Relaxed structures: V2GaC

In V2GaC, one Ga atom in 8 was replaced by Li, Ni or As. All runs used one cell of 32 atoms, in which the atoms and the lattice relaxed.

Li substituting for Ga in V2GaC (P63/mmc), 1 in 8, relaxed in r2SCAN:
{"group": "P-6m2", "cell": {"a": 5.824, "c": 12.87}, "sites": [["C", "2h", "1/3", "2/3", 0.25], ["C", "6n", 0.3345, 0.1673, 0.2509], ["Ga", "1f", "2/3", "1/3", 0.5], ["Ga", "3j", 0.0044, 0.5022, 0], ["Ga", "3k", 0.1659, 0.3318, 0.5], ["Li", "1a", 0, 0, 0], ["V", "2g", 0, 0, 0.3364], ["V", "2i", "2/3", "1/3", 0.1646], ["V", "6n", 0.1666, 0.3332, 0.1674], ["V", "6n", 0.5004, 0.0008, 0.3368]]}

Li substituting for Ga in V2GaC (P63/mmc), 1 in 8, relaxed in PBEsol:
{"group": "P-6m2", "cell": {"a": 5.794, "c": 12.795}, "sites": [["C", "2h", "1/3", "2/3", 0.2502], ["C", "6n", 0.3343, 0.1672, 0.2508], ["Ga", "1f", "2/3", "1/3", 0.5], ["Ga", "3j", 0.0035, 0.5017, 0], ["Ga", "3k", 0.1659, 0.3319, 0.5], ["Li", "1a", 0, 0, 0], ["V", "2g", 0, 0, 0.3361], ["V", "2i", "2/3", "1/3", 0.1648], ["V", "6n", 0.1668, 0.3336, 0.1673], ["V", "6n", 0.5004, 0.0008, 0.3366]]}

Li substituting for Ga in V2GaC (P63/mmc), 1 in 8, relaxed in r2SCAN+rVV10:
{"group": "P-6m2", "cell": {"a": 5.809, "c": 12.84}, "sites": [["C", "2h", "1/3", "2/3", 0.25], ["C", "6n", 0.3345, 0.1672, 0.2508], ["Ga", "1f", "2/3", "1/3", 0.5], ["Ga", "3j", 0.0043, 0.5022, 0], ["Ga", "3k", 0.1659, 0.3318, 0.5], ["Li", "1a", 0, 0, 0], ["V", "2g", 0, 0, 0.3367], ["V", "2i", "2/3", "1/3", 0.1642], ["V", "6n", 0.1666, 0.3332, 0.167], ["V", "6n", 0.5004, 0.0008, 0.3371]]}

Li substituting for Ga in V2GaC (P63/mmc), 1 in 8, relaxed in HSE06:
{"group": "P-6m2", "cell": {"a": 5.791, "c": 12.816}, "sites": [["C", "2h", "1/3", "2/3", 0.2495], ["C", "6n", 0.335, 0.1675, 0.2508], ["Ga", "1f", "2/3", "1/3", 0.5], ["Ga", "3j", 0.0043, 0.5021, 0], ["Ga", "3k", 0.1656, 0.3312, 0.5], ["Li", "1a", 0, 0, 0], ["V", "2g", 0, 0, 0.3351], ["V", "2i", "2/3", "1/3", 0.1654], ["V", "6n", 0.1661, 0.3323, 0.1685], ["V", "6n", 0.5004, 0.0007, 0.3357]]}

Ni substituting for Ga in V2GaC (P63/mmc), 1 in 8, relaxed in r2SCAN:
{"group": "P-6m2", "cell": {"a": 5.816, "c": 12.775}, "sites": [["C", "2h", "1/3", "2/3", 0.2477], ["C", "6n", 0.3342, 0.1671, 0.2491], ["Ga", "1f", "2/3", "1/3", 0.5], ["Ga", "3j", 0.502, 0.004, 0], ["Ga", "3k", 0.1659, 0.3317, 0.5], ["Ni", "1a", 0, 0, 0], ["V", "2g", 0, 0, 0.3345], ["V", "2i", "2/3", "1/3", 0.1646], ["V", "6n", 0.0007, 0.5003, 0.3354], ["V", "6n", 0.1653, 0.3307, 0.1634]]}

Ni substituting for Ga in V2GaC (P63/mmc), 1 in 8, relaxed in PBEsol:
{"group": "P-6m2", "cell": {"a": 5.786, "c": 12.704}, "sites": [["C", "2h", "1/3", "2/3", 0.2477], ["C", "6n", 0.334, 0.167, 0.2491], ["Ga", "1f", "2/3", "1/3", 0.5], ["Ga", "3j", 0.5019, 0.0038, 0], ["Ga", "3k", 0.166, 0.332, 0.5], ["Ni", "1a", 0, 0, 0], ["V", "2g", 0, 0, 0.3345], ["V", "2i", "2/3", "1/3", 0.1646], ["V", "6n", 0.0007, 0.5003, 0.3352], ["V", "6n", 0.1653, 0.3306, 0.1635]]}

Ni substituting for Ga in V2GaC (P63/mmc), 1 in 8, relaxed in r2SCAN+rVV10:
{"group": "P-6m2", "cell": {"a": 5.801, "c": 12.745}, "sites": [["C", "2h", "1/3", "2/3", 0.2477], ["C", "6n", 0.3342, 0.1671, 0.2491], ["Ga", "1f", "2/3", "1/3", 0.5], ["Ga", "3j", 0.502, 0.004, 0], ["Ga", "3k", 0.1659, 0.3317, 0.5], ["Ni", "1a", 0, 0, 0], ["V", "2g", 0, 0, 0.3347], ["V", "2i", "2/3", "1/3", 0.1643], ["V", "6n", 0.0007, 0.5003, 0.3357], ["V", "6n", 0.1653, 0.3307, 0.1631]]}

Ni substituting for Ga in V2GaC (P63/mmc), 1 in 8, relaxed in HSE06:
{"group": "P-6m2", "cell": {"a": 5.781, "c": 12.741}, "sites": [["C", "2h", "1/3", "2/3", 0.2477], ["C", "6n", 0.3348, 0.1674, 0.2492], ["Ga", "1f", "2/3", "1/3", 0.5], ["Ga", "3j", 0.5014, 0.0028, 0], ["Ga", "3k", 0.1655, 0.331, 0.5], ["Ni", "1a", 0, 0, 0], ["V", "2g", 0, 0, 0.3331], ["V", "2i", "2/3", "1/3", 0.1656], ["V", "6n", 0.0003, 0.5002, 0.3348], ["V", "6n", 0.1654, 0.3308, 0.1652]]}

As substituting for Ga in V2GaC (P63/mmc), 1 in 8, relaxed in r2SCAN:
{"group": "P-6m2", "cell": {"a": 5.872, "c": 12.606}, "sites": [["As", "1a", 0, 0, 0], ["C", "2h", "1/3", "2/3", 0.247], ["C", "6n", 0.3323, 0.1661, 0.2489], ["Ga", "1f", "2/3", "1/3", 0.5], ["Ga", "3j", 0.5039, 0.0078, 0], ["Ga", "3k", 0.1673, 0.3346, 0.5], ["V", "2g", 0, 0, 0.3352], ["V", "2i", "2/3", "1/3", 0.1637], ["V", "6n", 0.0008, 0.5004, 0.3343], ["V", "6n", 0.165, 0.33, 0.1608]]}

As substituting for Ga in V2GaC (P63/mmc), 1 in 8, relaxed in PBEsol:
{"group": "P-6m2", "cell": {"a": 5.831, "c": 12.561}, "sites": [["As", "1a", 0, 0, 0], ["C", "2h", "1/3", "2/3", 0.2468], ["C", "6n", 0.3325, 0.1662, 0.2489], ["Ga", "1f", "2/3", "1/3", 0.5], ["Ga", "3j", 0.5036, 0.0073, 0], ["Ga", "3k", 0.1672, 0.3344, 0.5], ["V", "2g", 0, 0, 0.3352], ["V", "2i", "2/3", "1/3", 0.1636], ["V", "6n", 0.0009, 0.5004, 0.3343], ["V", "6n", 0.1649, 0.3297, 0.1609]]}

As substituting for Ga in V2GaC (P63/mmc), 1 in 8, relaxed in r2SCAN+rVV10:
{"group": "P-6m2", "cell": {"a": 5.856, "c": 12.58}, "sites": [["As", "1a", 0, 0, 0], ["C", "2h", "1/3", "2/3", 0.2469], ["C", "6n", 0.3323, 0.1661, 0.249], ["Ga", "1f", "2/3", "1/3", 0.5], ["Ga", "3j", 0.5038, 0.0077, 0], ["Ga", "3k", 0.1673, 0.3346, 0.5], ["V", "2g", 0, 0, 0.3356], ["V", "2i", "2/3", "1/3", 0.1634], ["V", "6n", 0.0008, 0.5004, 0.3346], ["V", "6n", 0.165, 0.33, 0.1606]]}

As substituting for Ga in V2GaC (P63/mmc), 1 in 8, relaxed in HSE06:
{"group": "P-6m2", "cell": {"a": 5.839, "c": 12.53}, "sites": [["As", "1a", 0, 0, 0], ["C", "2h", "1/3", "2/3", 0.2463], ["C", "6n", 0.3314, 0.1657, 0.2489], ["Ga", "1f", "2/3", "1/3", 0.5], ["Ga", "3j", 0.5041, 0.0081, 0], ["Ga", "3k", 0.1677, 0.3355, 0.5], ["V", "2g", 0, 0, 0.3349], ["V", "2i", "2/3", "1/3", 0.1646], ["V", "6n", 0.001, 0.5005, 0.333], ["V", "6n", 0.1641, 0.3283, 0.1613]]}
